Relaxed structures: Fe2Co3

In Fe2Co3, every Fe atom was replaced by Al, Mn, Mo or W. Each began in the structure of Fe2Co3, and the atoms and the lattice relaxed within its symmetry.

Fe2Co3 (R-3m), spin-polarized, relaxed in r2SCAN (VASP):
{"group": "R-3m", "cell": {"a": 3.994, "c": 12.262}, "sites": [["Co", "3a", 0, 0, 0], ["Co", "6c", 0, 0, 0.2011], ["Fe", "6c", 0, 0, 0.3993]]}

Fe2Co3 (R-3m), spin-polarized, relaxed in PBEsol (GPAW):
{"group": "R-3m", "cell": {"a": 3.955, "c": 12.148}, "sites": [["Co", "3a", 0, 0, 0], ["Co", "6c", 0, 0, 0.2034], ["Fe", "6c", 0, 0, 0.4011]]}

Al2Co3 (R-3m), spin-polarized, relaxed in r2SCAN (VASP):
{"group": "R-3m", "cell": {"a": 4.001, "c": 12.686}, "sites": [["Al", "6c", 0, 0, 0.3948], ["Co", "3a", 0, 0, 0], ["Co", "6c", 0, 0, 0.1935]]}

Al2Co3 (R-3m), spin-polarized, relaxed in PBEsol (GPAW):
{"group": "R-3m", "cell": {"a": 3.958, "c": 12.654}, "sites": [["Al", "6c", 0, 0, 0.3967], ["Co", "3a", 0, 0, 0], ["Co", "6c", 0, 0, 0.1979]]}

Mn2Co3 (R-3m), spin-polarized, relaxed in PBEsol (GPAW):
{"group": "R-3m", "cell": {"a": 3.954, "c": 12.18}, "sites": [["Co", "3a", 0, 0, 0], ["Co", "6c", 0, 0, 0.2019], ["Mn", "6c", 0, 0, 0.3998]]}

Mo2Co3 (R-3m), spin-polarized, unstable to distortion according to a learned potential, relaxed in PBEsol (GPAW):
{"group": "R-3m", "cell": {"a": 4.127, "c": 12.678}, "sites": [["Co", "3a", 0, 0, 0], ["Co", "6c", 0, 0, 0.2052], ["Mo", "6c", 0, 0, 0.4039]]}

Mo2Co3 (R-3m), held on the lattice of Fe2Co3, spin-polarized, relaxed in r2SCAN (VASP):
{"group": "R-3m", "cell": {"a": 3.994, "c": 12.262}, "sites": [["Co", "3a", 0, 0, 0], ["Co", "6c", 0, 0, 0.1972], ["Mo", "6c", 0, 0, 0.3995]]}

Mo2Co3 (R-3m), held on the lattice of Fe2Co3, spin-polarized, relaxed in PBEsol (GPAW):
{"group": "R-3m", "cell": {"a": 3.955, "c": 12.148}, "sites": [["Co", "3a", 0, 0, 0], ["Co", "6c", 0, 0, 0.1997], ["Mo", "6c", 0, 0, 0.4024]]}
